Relaxed structures: NiAuSn4

Films of NiAuSn4 with (001) faces were cut to different thicknesses. Each has the bulk's composition, and bare surfaces. Indices refer to the conventional cell of the ordered crystal (P21/c). The in-plane lattice was held at the bulk's, and all atoms relaxed.

NiAuSn4 (P21/c), relaxed in PBEsol:
{"group": "P2_1/c", "cell": {"a": 6.423, "b": 6.355, "c": 6.647, "beta": 95.8}, "sites": [["Au", "2d", 0.5, 0, 0.5], ["Ni", "2a", 0, 0, 0], ["Sn", "4e", 0.0972, 0.1418, 0.6629], ["Sn", "4e", 0.3589, 0.6192, 0.6137]]}

NiAuSn4 (P21/c), relaxed in r2SCAN+rVV10:
{"group": "P2_1/c", "cell": {"a": 6.432, "b": 6.476, "c": 6.61, "beta": 96.82}, "sites": [["Au", "2d", 0.5, 0, 0.5], ["Ni", "2a", 0, 0, 0], ["Sn", "4e", 0.0814, 0.1468, 0.6603], ["Sn", "4e", 0.3614, 0.6206, 0.6089]]}

The (001) surface of NiAuSn4 (P21/c), 6.6 Å film, relaxed in r2SCAN:
12
Lattice="6.502 0 0 0 6.4988 0 0 0 18.4597" pbc="T T F"
Sn 1.654 5.699 7.104
Sn 5.241 4.412 7.288
Sn 0.485 2.021 7.83
Sn 3.996 0.918 8.349
Au 2.833 3.455 8.325
Ni 6.19 6.24 8.871
Ni 5.114 2.991 9.589
Au 1.969 0.206 10.135
Sn 0.806 4.168 10.111
Sn 4.317 5.27 10.63
Sn 6.063 1.163 11.171
Sn 3.148 2.45 11.356

The (001) surface of NiAuSn4 (P21/c), 6.6 Å film, relaxed in PBEsol:
12
Lattice="6.422 0 0 0 6.355 0 0 0 18.4597" pbc="T T F"
Sn 1.617 5.534 7.07
Sn 5.139 4.332 7.239
Sn 0.506 1.982 7.828
Sn 3.939 0.894 8.249
Au 2.807 3.409 8.416
Ni 6.081 6.091 8.891
Ni 5.084 2.914 9.568
Au 1.936 0.232 10.044
Sn 0.804 4.071 10.21
Sn 4.237 5.16 10.632
Sn 6.026 1.155 11.221
Sn 3.126 2.356 11.39

The (001) surface of NiAuSn4 (P21/c), 6.6 Å film, relaxed in r2SCAN+rVV10:
12
Lattice="6.4326 0 0 0 6.4759 0 0 0 18.4597" pbc="T T F"
Sn 1.641 5.683 7.084
Sn 5.189 4.395 7.277
Sn 0.48 2.006 7.825
Sn 3.947 0.916 8.338
Au 2.802 3.451 8.331
Ni 6.122 6.214 8.872
Ni 5.062 2.976 9.588
Au 1.949 0.213 10.129
Sn 0.803 4.154 10.122
Sn 4.271 5.244 10.635
Sn 5.995 1.158 11.182
Sn 3.11 2.445 11.375

The (001) surface of NiAuSn4 (P21/c), 9.9 Å film, relaxed in r2SCAN:
18
Lattice="6.502 0 0 0 6.4988 0 0 0 21.7662" pbc="T T F"
Sn 3.606 2.228 7.054
Sn 4.836 5.935 7.218
Sn 1.282 0.524 8.224
Au 2.45 4.536 8.238
Sn 6.394 3.524 8.406
Ni 5.418 1.264 9.059
Sn 3.245 2.412 10.076
Sn 4.637 5.492 10.186
Au 2.231 0 10.883
Ni 5.482 3.249 10.883
Sn 6.327 1.007 11.58
Sn 1.217 4.087 11.691
Ni 5.546 5.234 12.707
Sn 4.57 2.975 13.36
Au 2.012 1.963 13.528
Sn 3.18 5.975 13.542
Sn 6.128 0.564 14.549
Sn 0.856 4.271 14.712

The (001) surface of NiAuSn4 (P21/c), 9.9 Å film, relaxed in PBEsol:
18
Lattice="6.422 0 0 0 6.355 0 0 0 21.7662" pbc="T T F"
Sn 3.656 2.242 7.022
Sn 4.788 5.815 7.16
Sn 1.292 0.553 8.214
Au 2.476 4.467 8.244
Sn 6.369 3.487 8.435
Ni 5.368 1.252 9.043
Sn 3.201 2.37 10.054
Sn 4.586 5.387 10.153
Au 2.204 0 10.883
Ni 5.415 3.178 10.883
Sn 6.243 0.968 11.614
Sn 1.206 3.985 11.713
Ni 5.461 5.103 12.723
Sn 4.46 2.868 13.331
Au 1.931 1.888 13.522
Sn 3.116 5.802 13.552
Sn 6.041 0.54 14.606
Sn 0.751 4.113 14.744

The (001) surface of NiAuSn4 (P21/c), 9.9 Å film, relaxed in r2SCAN+rVV10:
18
Lattice="6.4326 0 0 0 6.4759 0 0 0 21.7662" pbc="T T F"
Sn 3.582 2.23 7.058
Sn 4.806 5.92 7.204
Sn 1.274 0.528 8.223
Au 2.447 4.531 8.253
Sn 6.339 3.51 8.415
Ni 5.36 1.261 9.071
Sn 3.198 2.406 10.075
Sn 4.598 5.471 10.17
Au 2.207 0 10.883
Ni 5.423 3.238 10.883
Sn 6.249 1.005 11.596
Sn 1.217 4.07 11.691
Ni 5.487 5.215 12.695
Sn 4.508 2.966 13.352
Au 1.968 1.945 13.513
Sn 3.14 5.948 13.543
Sn 6.04 0.556 14.562
Sn 0.833 4.246 14.708

The (001) surface of NiAuSn4 (P21/c), 13.2 Å film, relaxed in r2SCAN:
24
Lattice="6.502 0 0 0 6.4988 0 0 0 25.0727" pbc="T T F"
Sn 3.394 1.493 7.141
Sn 4.725 5.198 7.101
Au 2.322 3.861 8.185
Sn 1.068 6.313 8.322
Sn 6.265 2.862 8.497
Ni 5.224 0.594 9.107
Sn 3.093 1.689 10.128
Sn 4.343 4.829 10.054
Ni 5.331 2.634 10.938
Au 1.907 5.863 11.012
Sn 1.146 3.321 11.584
Sn 5.94 0.336 11.793
Sn 4.684 3.586 13.279
Sn 2.976 0.072 13.488
Au 2.216 2.613 14.06
Ni 5.293 5.884 14.134
Sn 1.029 4.938 14.944
Sn 6.281 1.579 15.019
Ni 5.4 3.843 15.965
Sn 4.359 6.112 16.576
Sn 3.054 3.064 16.751
Au 1.8 0.612 16.888
Sn 0.728 4.742 17.932
Sn 5.899 1.948 17.971

The (001) surface of NiAuSn4 (P21/c), 13.2 Å film, relaxed in PBEsol:
24
Lattice="6.422 0 0 0 6.355 0 0 0 25.0727" pbc="T T F"
Sn 3.555 1.494 7.109
Sn 4.782 5.051 7.074
Au 2.418 3.784 8.163
Sn 1.147 6.204 8.214
Sn 6.323 2.823 8.537
Ni 5.267 0.583 9.116
Sn 3.116 1.654 10.094
Sn 4.338 4.74 10.052
Ni 5.327 2.572 10.933
Au 1.867 5.712 10.915
Sn 1.201 3.208 11.676
Sn 5.891 0.308 11.852
Sn 4.602 3.486 13.221
Sn 2.87 0.03 13.397
Ni 5.167 5.749 14.139
Au 2.204 2.534 14.158
Sn 6.155 1.562 15.021
Sn 0.956 4.831 14.979
Ni 5.226 3.76 15.957
Sn 4.171 6 16.535
Au 1.654 0.607 16.91
Sn 2.924 3.026 16.859
Sn 5.712 1.873 17.998
Sn 0.516 4.671 17.964

The (001) surface of NiAuSn4 (P21/c), 13.2 Å film, relaxed in r2SCAN+rVV10:
24
Lattice="6.4326 0 0 0 6.4759 0 0 0 25.0727" pbc="T T F"
Sn 3.402 1.498 7.14
Sn 4.711 5.18 7.11
Au 2.331 3.846 8.203
Sn 1.086 6.291 8.3
Sn 6.224 2.848 8.516
Ni 5.193 0.591 9.133
Sn 3.058 1.683 10.123
Sn 4.322 4.812 10.063
Ni 5.285 2.624 10.947
Au 1.883 5.835 10.989
Sn 1.156 3.309 11.616
Sn 5.875 0.339 11.811
Sn 4.635 3.577 13.262
Sn 2.922 0.071 13.457
Au 2.196 2.597 14.083
Ni 5.225 5.862 14.126
Sn 6.188 1.574 15.01
Sn 1.02 4.921 14.95
Ni 5.317 3.829 15.94
Sn 4.287 6.086 16.557
Sn 2.992 3.053 16.773
Au 1.747 0.608 16.87
Sn 0.676 4.736 17.932
Sn 5.799 1.942 17.963
